Mn2CrSn (F-43m)

Mn2CrSn was modelled from Mn2FeGe (F-43m) by replacing Ge by Sn, then replacing Fe by Cr.

The geometry is from r2SCAN (our DFT code, 500 eV cutoff) under symmetry constraints. Single-point runs followed with all-electron PBEsol (FLEUR). Values from the hybrid HSE06 (our DFT code) and the machine-learned potential PET-OMat-S follow a separate relaxation.

Computing times, on virtual CPUs of a shared AMD EPYC server
Method | k-points | One run
r2SCAN (our DFT code) | 11×11×11 | 59 s on 1 CPU
PBEsol (FLEUR) | 11×11×11 | not given
SCAN (VASP) | 11×11×11 | not given
HSE06 (our DFT code) | 9×9×9 | 40 s on 12 CPUs
PET-OMat-S | n/a | under 1 s on 1 CPU
PBEsol+DMFT (w2dynamics) | 16×16×16 | not given
One run is the wall time to compute the 4-atom cell from scratch, at fixed geometry with those k-points, plus any analysis of its bands, orbitals and charges, which differs between methods. DMFT's k-points and times are for primitive cells, which can have fewer atoms, and one run covers its bands and all the iterations of its loop.

r2SCAN tends to overstate a metal's moments. The formation energy's elemental references include antiferromagnetic fcc Mn. The Fermi velocity is from interpolated bands, which at times puts it 10 to 20% too low. HSE06 tends to make a metal's bands too wide and its moments too large, so a GGA is often nearer to measurement. The density of states is a broadened average over interpolated bands, and can be 20% or more from the value at the Fermi level itself. The spins were started parallel, and another order may lie lower.

Cubic, F-43m (No. 216), with a = 6.482 Å
Mn 4a (0, 0, 0), 4c (1/4, 1/4, 1/4)
Cr 4b (0, 0, 1/2)
Sn 4d (1/4, 1/4, 3/4)

At 0 K, r2SCAN finds no imaginary vibration at the zone centre, though HSE06 finds almost no stiffness against one strain. In r2SCAN it is unstable against its elements.

Property | r2SCAN | HSE06 | PET-OMat-S | PBEsol
Formation energy (eV/atom) | 0.254 | 0.184 | 0.191 | n/a
Spin moment per atom (μB) | 2.86 | 3.28 | n/a | 2.35
Volume per atom (Å³) | 17.02 | 19.01 | 14.36 | n/a
Bulk modulus (GPa) | n/a | n/a | 76 | n/a
Density of states at E_F (states/eV per atom) | 1.07 | 0.46 | n/a | 1.48
Highest phonon at Γ (cm⁻¹) | 210 | 196 | 253 | n/a
Mean Fermi velocity (10⁵ m/s) | 3.2 | n/a | n/a | 1.8

It has no band gap in r2SCAN, and the states at the Fermi level are mainly Mn d and Cr d. It has none in HSE06 either. Dynamical mean-field theory (PBEsol+DMFT in w2dynamics; U = 4.5 eV and J = 0.7 eV on Cr d; U = 6 eV and J = 0.76 eV on Mn d) describes the paramagnet at 600 K. Such results depend on U and J. The paramagnet is a bad metal, in which d electrons of Mn and Cr scatter too strongly to form quasiparticles, so it has no mass enhancement. It has unscreened d moments of up to 4.0 μB.